Relaxed structures: La2PdNiSb2

In La2PdNiSb2, every Pd atom was replaced by Cu, Zn or Ag. Each began in the structure of La2PdNiSb2, and the atoms and the lattice relaxed within its symmetry.

La2PdNiSb2 (P-6m2), relaxed in GAM (VASP) (doubtful: it relaxed to a cell whose proportions differ from the given one's by over 8%):
{"group": "P-6m2", "cell": {"a": 4.678, "c": 7.929}, "sites": [["La", "2i", "2/3", "1/3", 0.2463], ["Ni", "1a", 0, 0, 0], ["Pd", "1d", "1/3", "2/3", 0.5], ["Sb", "1b", 0, 0, 0.5], ["Sb", "1c", "1/3", "2/3", 0]]}

La2CuNiSb2 (P-6m2), relaxed in PBEsol (our DFT code):
{"group": "P-6m2", "cell": {"a": 4.366, "c": 8.534}, "sites": [["Cu", "1d", "1/3", "2/3", 0.5], ["La", "2i", "2/3", "1/3", 0.24], ["Ni", "1a", 0, 0, 0], ["Sb", "1b", 0, 0, 0.5], ["Sb", "1c", "1/3", "2/3", 0]]}

La2ZnNiSb2 (P-6m2), relaxed in PBEsol (our DFT code):
{"group": "P-6m2", "cell": {"a": 4.392, "c": 8.625}, "sites": [["La", "2i", "2/3", "1/3", 0.2347], ["Ni", "1a", 0, 0, 0], ["Sb", "1b", 0, 0, 0.5], ["Sb", "1c", "1/3", "2/3", 0], ["Zn", "1d", "1/3", "2/3", 0.5]]}

La2AgNiSb2 (P-6m2), relaxed in PBEsol (our DFT code):
{"group": "P-6m2", "cell": {"a": 4.507, "c": 8.379}, "sites": [["Ag", "1d", "1/3", "2/3", 0.5], ["La", "2i", "2/3", "1/3", 0.2359], ["Ni", "1a", 0, 0, 0], ["Sb", "1b", 0, 0, 0.5], ["Sb", "1c", "1/3", "2/3", 0]]}
